Trigonal SrPt2O6 from first principles

The starting structure is a calculated one from the Alexandria database (agm003498846).

Method
We optimised the atoms and lattice with plane-wave r2SCAN in VASP, keeping the symmetry. For comparison we relaxed it with PBEsol (VASP) and the machine-learned potential PET-OMat-S.

Computing times, on virtual CPUs of a shared Intel Xeon server
Method | k-points | One run
r2SCAN (VASP) | 7×7×6 | 4 min on 2 CPUs
PBEsol (VASP) | 7×7×6 | 97 s on 1 CPU
rSCAN (VASP) | 7×7×6 | 5.9 min on 2 CPUs
TM (VASP) | 7×7×6 | 2 min on 4 CPUs
HSE12 (VASP) | 4×4×3 | 5.8 min on 16 CPUs
HSE06 (VASP) | 4×4×3 | 4.9 min on 16 CPUs
PET-OMat-S | n/a | under 1 s on 1 CPU
One run is the wall time to compute the 9-atom cell from scratch, at fixed geometry with those k-points, plus any analysis of its bands, orbitals and charges, which differs between methods.

The density of states is a broadened average over interpolated bands, and can be 20% or more from the value at the Fermi level itself.

Structure
The crystal is trigonal (P-31m). Its primitive cell in JSON:
{"lattice_angstrom": [[5.2707, 0.0, 0.0], [-2.6354, 4.5646, 0.0], [0.0, 0.0, 5.2999]], "species": ["O", "O", "O", "O", "O", "O", "Sr", "Pt", "Pt"], "fractional": [[0.3746, 0.0, 0.2965], [0.6254, 0.0, 0.7035], [0.0, 0.3746, 0.2965], [0.0, 0.6254, 0.7035], [0.6254, 0.6254, 0.2965], [0.3746, 0.3746, 0.7035], [0.0, 0.0, 0.0], [0.3333, 0.6667, 0.5], [0.6667, 0.3333, 0.5]]}

Properties
Property | Method and value
Formation energy (eV/atom) | r2SCAN gives −1.154, PBEsol gives −1.124
Volume per atom (Å³) | r2SCAN gives 14.17, PBEsol gives 13.98, PET-OMat-S gives 14.61
Bulk modulus (GPa) | r2SCAN gives 100, PBEsol gives 98, PET-OMat-S gives 90
Density of states at E_F (states/eV per atom) | r2SCAN gives 1.00, PBEsol gives 1.10
Shear modulus (GPa) | r2SCAN gives 37, PBEsol gives 36, PET-OMat-S gives 34

It has no band gap in r2SCAN, and the states at the Fermi level are mainly O p and Pt d.

Stability
At 0 K, PBEsol finds no imaginary vibration at the zone centre.